Relaxed structures: GeSiO4

In GeSiO4, every Si atom was replaced by Ti or Sn. Each began in the structure of GeSiO4, and the atoms and the lattice relaxed within its symmetry.

GeSiO4 (F-43m), unstable to distortion according to a learned potential, relaxed in PBEsol (VASP):
{"group": "F-43m", "cell": {"a": 7.684}, "sites": [["Ge", "4d", 0.25, 0.25, 0.75], ["O", "16e", 0.121, 0.121, 0.621], ["Si", "4b", 0, 0, 0.5]]}

GeSiO4 (F-43m), unstable to distortion according to a learned potential, relaxed in r2SCAN (VASP):
{"group": "F-43m", "cell": {"a": 7.695}, "sites": [["Ge", "4d", 0.25, 0.25, 0.75], ["O", "16e", 0.1204, 0.1204, 0.6204], ["Si", "4b", 0, 0, 0.5]]}

GeTiO4 (F-43m), relaxed in PBEsol (VASP):
{"group": "F-43m", "cell": {"a": 8.16}, "sites": [["Ge", "4d", 0.25, 0.25, 0.75], ["O", "16e", 0.127, 0.127, 0.627], ["Ti", "4b", 0, 0, 0.5]]}

GeTiO4 (F-43m), relaxed in r2SCAN (VASP):
{"group": "F-43m", "cell": {"a": 8.197}, "sites": [["Ge", "4d", 0.25, 0.25, 0.75], ["O", "16e", 0.1268, 0.1268, 0.6268], ["Ti", "4b", 0, 0, 0.5]]}

GeSnO4 (F-43m), unstable to distortion according to a learned potential, relaxed in PBEsol (VASP):
{"group": "F-43m", "cell": {"a": 8.39}, "sites": [["Ge", "4d", 0.25, 0.25, 0.75], ["O", "16e", 0.1313, 0.1313, 0.6313], ["Sn", "4b", 0, 0, 0.5]]}

GeTiO4 (F-43m), held on the lattice of GeSiO4, relaxed in PBEsol (VASP):
{"group": "F-43m", "cell": {"a": 7.684}, "sites": [["Ge", "4d", 0.25, 0.25, 0.75], ["O", "16e", 0.127, 0.127, 0.627], ["Ti", "4b", 0, 0, 0.5]]}

GeTiO4 (F-43m), held on the lattice of GeSiO4, relaxed in r2SCAN (VASP):
{"group": "F-43m", "cell": {"a": 7.695}, "sites": [["Ge", "4d", 0.25, 0.25, 0.75], ["O", "16e", 0.1265, 0.1265, 0.6265], ["Ti", "4b", 0, 0, 0.5]]}
